Relaxed structures: NbCoSi

In NbCoSi, a fraction x of the Nb atoms was replaced by Ta. Every composition used one cell of 12 atoms with 4 of these sites, and the atoms and the lattice relaxed.

NbCoSi (F-43m), relaxed in HSE06 (our DFT code):
{"group": "F-43m", "cell": {"a": 5.568}, "sites": [["Co", "4d", 0.25, 0.25, 0.75], ["Nb", "4a", 0, 0, 0], ["Si", "4b", 0, 0, 0.5]]}

NbCoSi (F-43m), relaxed in LDA (VASP):
{"group": "F-43m", "cell": {"a": 5.54}, "sites": [["Co", "4d", 0.25, 0.25, 0.75], ["Nb", "4a", 0, 0, 0], ["Si", "4b", 0, 0, 0.5]]}

NbCoSi (F-43m), relaxed in GAM (VASP):
{"group": "F-43m", "cell": {"a": 5.573}, "sites": [["Co", "4d", 0.25, 0.25, 0.75], ["Nb", "4a", 0, 0, 0], ["Si", "4b", 0, 0, 0.5]]}

NbCoSi (F-43m), relaxed in M06-SX (VASP):
{"group": "F-43m", "cell": {"a": 5.563}, "sites": [["Co", "4d", 0.25, 0.25, 0.75], ["Nb", "4a", 0, 0, 0], ["Si", "4b", 0, 0, 0.5]]}

TaNb3Co4Si4 (P-43m), relaxed in PBEsol (our DFT code):
{"group": "P-43m", "cell": {"a": 5.575}, "sites": [["Co", "4e", 0.2502, 0.2502, 0.7498], ["Nb", "3c", 0, 0.5, 0.5], ["Si", "1b", 0.5, 0.5, 0.5], ["Si", "3d", 0, 0, 0.5], ["Ta", "1a", 0, 0, 0]]}

TaNb3Co4Si4 (P-43m), relaxed in r2SCAN (our DFT code):
{"group": "P-43m", "cell": {"a": 5.598}, "sites": [["Co", "4e", 0.2501, 0.2501, 0.7499], ["Nb", "3c", 0, 0.5, 0.5], ["Si", "1b", 0.5, 0.5, 0.5], ["Si", "3d", 0, 0, 0.5], ["Ta", "1a", 0, 0, 0]]}

TaNb3Co4Si4 (P-43m), relaxed in LDA (VASP):
{"group": "P-43m", "cell": {"a": 5.541}, "sites": [["Co", "4e", 0.2502, 0.2502, 0.7498], ["Nb", "3c", 0, 0.5, 0.5], ["Si", "1b", 0.5, 0.5, 0.5], ["Si", "3d", 0, 0, 0.5], ["Ta", "1a", 0, 0, 0]]}

TaNb3Co4Si4 (P-43m), relaxed in GAM (VASP):
{"group": "P-43m", "cell": {"a": 5.572}, "sites": [["Co", "4e", 0.2504, 0.2504, 0.7496], ["Nb", "3c", 0, 0.5, 0.5], ["Si", "1b", 0.5, 0.5, 0.5], ["Si", "3d", 0, 0, 0.5], ["Ta", "1a", 0, 0, 0]]}

TaNb3Co4Si4 (P-43m), relaxed in M06-SX (VASP):
{"group": "P-43m", "cell": {"a": 5.564}, "sites": [["Co", "4e", 0.2502, 0.2502, 0.7498], ["Nb", "3c", 0, 0.5, 0.5], ["Si", "1b", 0.5, 0.5, 0.5], ["Si", "3d", 0, 0, 0.5], ["Ta", "1a", 0, 0, 0]]}

TaNbCo2Si2 (P-4m2), relaxed in HSE06 (our DFT code):
{"group": "P-4m2", "cell": {"a": 3.939, "c": 5.57}, "sites": [["Co", "2g", 0, 0.5, 0.7494], ["Nb", "1c", 0.5, 0.5, 0.5], ["Si", "1b", 0.5, 0.5, 0], ["Si", "1d", 0, 0, 0.5], ["Ta", "1a", 0, 0, 0]]}

TaNbCo2Si2 (P-4m2), relaxed in PBEsol (our DFT code):
{"group": "P-4m2", "cell": {"a": 3.942, "c": 5.575}, "sites": [["Co", "2g", 0, 0.5, 0.7496], ["Nb", "1c", 0.5, 0.5, 0.5], ["Si", "1b", 0.5, 0.5, 0], ["Si", "1d", 0, 0, 0.5], ["Ta", "1a", 0, 0, 0]]}

TaNbCo2Si2 (P-4m2), relaxed in LDA (VASP):
{"group": "P-4m2", "cell": {"a": 3.919, "c": 5.542}, "sites": [["Co", "2g", 0, 0.5, 0.7496], ["Nb", "1c", 0.5, 0.5, 0.5], ["Si", "1b", 0.5, 0.5, 0], ["Si", "1d", 0, 0, 0.5], ["Ta", "1a", 0, 0, 0]]}

TaNbCo2Si2 (P-4m2), relaxed in GAM (VASP):
{"group": "P-4m2", "cell": {"a": 3.94, "c": 5.572}, "sites": [["Co", "2g", 0, 0.5, 0.7493], ["Nb", "1c", 0.5, 0.5, 0.5], ["Si", "1b", 0.5, 0.5, 0], ["Si", "1d", 0, 0, 0.5], ["Ta", "1a", 0, 0, 0]]}

TaNbCo2Si2 (P-4m2), relaxed in M06-SX (VASP):
{"group": "P-4m2", "cell": {"a": 3.934, "c": 5.564}, "sites": [["Co", "2g", 0, 0.5, 0.7496], ["Nb", "1c", 0.5, 0.5, 0.5], ["Si", "1b", 0.5, 0.5, 0], ["Si", "1d", 0, 0, 0.5], ["Ta", "1a", 0, 0, 0]]}

Ta3NbCo4Si4 (P-43m), relaxed in PBEsol (our DFT code):
{"group": "P-43m", "cell": {"a": 5.575}, "sites": [["Co", "4e", 0.2502, 0.2502, 0.2502], ["Nb", "1b", 0.5, 0.5, 0.5], ["Si", "1a", 0, 0, 0], ["Si", "3c", 0, 0.5, 0.5], ["Ta", "3d", 0, 0, 0.5]]}

Ta3NbCo4Si4 (P-43m), relaxed in r2SCAN (our DFT code):
{"group": "P-43m", "cell": {"a": 5.594}, "sites": [["Co", "4e", 0.2501, 0.2501, 0.2501], ["Nb", "1b", 0.5, 0.5, 0.5], ["Si", "1a", 0, 0, 0], ["Si", "3c", 0, 0.5, 0.5], ["Ta", "3d", 0, 0, 0.5]]}

Ta3NbCo4Si4 (P-43m), relaxed in LDA (VASP):
{"group": "P-43m", "cell": {"a": 5.543}, "sites": [["Co", "4e", 0.2502, 0.2502, 0.2502], ["Nb", "1b", 0.5, 0.5, 0.5], ["Si", "1a", 0, 0, 0], ["Si", "3c", 0, 0.5, 0.5], ["Ta", "3d", 0, 0, 0.5]]}

Ta3NbCo4Si4 (P-43m), relaxed in GAM (VASP):
{"group": "P-43m", "cell": {"a": 5.572}, "sites": [["Co", "4e", 0.2504, 0.2504, 0.2504], ["Nb", "1b", 0.5, 0.5, 0.5], ["Si", "1a", 0, 0, 0], ["Si", "3c", 0, 0.5, 0.5], ["Ta", "3d", 0, 0, 0.5]]}

Ta3NbCo4Si4 (P-43m), relaxed in M06-SX (VASP):
{"group": "P-43m", "cell": {"a": 5.564}, "sites": [["Co", "4e", 0.2502, 0.2502, 0.2502], ["Nb", "1b", 0.5, 0.5, 0.5], ["Si", "1a", 0, 0, 0], ["Si", "3c", 0, 0.5, 0.5], ["Ta", "3d", 0, 0, 0.5]]}

TaCoSi (F-43m), relaxed in HSE06 (our DFT code):
{"group": "F-43m", "cell": {"a": 5.573}, "sites": [["Co", "4d", 0.25, 0.25, 0.75], ["Si", "4b", 0, 0, 0.5], ["Ta", "4a", 0, 0, 0]]}

TaCoSi (F-43m), relaxed in LDA (VASP):
{"group": "F-43m", "cell": {"a": 5.544}, "sites": [["Co", "4d", 0.25, 0.25, 0.75], ["Si", "4b", 0, 0, 0.5], ["Ta", "4a", 0, 0, 0]]}

TaCoSi (F-43m), relaxed in GAM (VASP):
{"group": "F-43m", "cell": {"a": 5.572}, "sites": [["Co", "4d", 0.25, 0.25, 0.75], ["Si", "4b", 0, 0, 0.5], ["Ta", "4a", 0, 0, 0]]}

TaCoSi (F-43m), relaxed in M06-SX (VASP):
{"group": "F-43m", "cell": {"a": 5.564}, "sites": [["Co", "4d", 0.25, 0.25, 0.75], ["Si", "4b", 0, 0, 0.5], ["Ta", "4a", 0, 0, 0]]}
